Crystal record: MnPtCoGe (F-43m)

MnPtCoGe was built from MnRhCoGe (F-43m) by replacing Rh by Pt.

How was it computed?
The geometry is from r2SCAN (our DFT code, 500 eV cutoff) under symmetry constraints. Values from the hybrid HSE06 (our DFT code) and PBEsol (our DFT code) follow a separate relaxation.

Computing times, on virtual CPUs of a shared AMD EPYC server
Method | k-points | One run
r2SCAN (our DFT code) | 10×10×10 | 55 s on 1 CPU
PBEsol (our DFT code) | 10×10×10 | 29 s on 1 CPU
r2SCAN+SOC (VASP) | 10×10×10 | not given
r2SCAN (our DFT code, second run) | 10×10×10 | 28 s on 1 CPU
r2SCAN-L (VASP) | 10×10×10 | not given
HSE06 (our DFT code) | 8×8×8 | 34 s on 6 CPUs
RPA@PBEsol (VASP) | n/a | not given
PBEsol+DMFT (w2dynamics) | 18×18×18 | not given
One run is the wall time to compute the 4-atom cell from scratch, at fixed geometry with those k-points, plus any analysis of its bands, orbitals and charges, which differs between methods. The RPA's time for a cell covers about twenty starts of its program, on the primitive cell and several k-meshes, which count as one run. DMFT's k-points and times are for primitive cells, which can have fewer atoms, and one run covers its bands and all the iterations of its loop.

A machine-learned potential finds that this structure, once disturbed, distorts and gains at least 26 meV per atom. r2SCAN tends to overstate a metal's moments. The formation energy's elemental references include antiferromagnetic fcc Mn. The Fermi velocity is from interpolated bands, which at times puts it 10 to 20% too low. HSE06 tends to make a metal's bands too wide and its moments too large, so a GGA is often nearer to measurement. The density of states is a broadened average over interpolated bands, and can be 20% or more from the value at the Fermi level itself. Bulk MnPtCoGe was computed with parallel spins. At its relaxed geometry under PBEsol, one antiparallel start ends about 60 meV per magnetic atom higher, and no other order was tried.

Where are the atoms?
The crystal is cubic (F-43m). Its primitive cell in POSCAR format:
MnPtCoGe
1.0
0 0 -4.2667
0 3.6951 -2.1333
3.4837 1.2317 -2.1333
Mn Co Ge Pt
1 1 1 1
Direct
0 0 0
0.75 0.75 0.75
0.5 0.5 0.5
0.25 0.25 0.25

What is known of its stability?
At 0 K, PBEsol finds it unstable against strain, though HSE06 finds no imaginary vibration at the zone centre. The RPA's numerical error is about 5 meV per atom in a crystal with a clear gap and 15 in one without (40 in a magnetic metal), or at times three times that, so it doesn't resolve smaller differences. Its formation energies count from magnetic elements whose own energies can be 0.1 to 0.2 eV per atom off. In RPA@PBEsol (VASP), at the r2SCAN geometry and so with some strain energy, this crystal's formation energy from the elements is −0.279 eV/atom.

What does the calculation predict?
Property | r2SCAN | HSE06 | PBEsol
Formation energy (eV/atom) | −0.374 | −0.580 | −0.172
Spin moment per atom (μB) | 1.50 | 1.50 | 1.34
Volume per atom (Å³) | 13.73 | 13.98 | 13.22
Density of states at E_F (states/eV per atom) | 0.20 | 0.16 | 0.96
Highest phonon at Γ (cm⁻¹) | n/a | 238 | 232
Mean Fermi velocity (10⁵ m/s) | 7.7 | n/a | 2.6

It has no band gap in r2SCAN. It has none in HSE06 either. Dynamical mean-field theory (PBEsol+DMFT in w2dynamics; U = 7.3 eV and J = 0.88 eV on Co d; U = 6 eV and J = 0.76 eV on Mn d) describes the paramagnet at 600 K. Such results depend on U and J. The paramagnet is a bad metal, in which d electrons of Mn scatter too strongly to form quasiparticles, so it has no mass enhancement. It has unscreened d moments of up to 3.7 μB.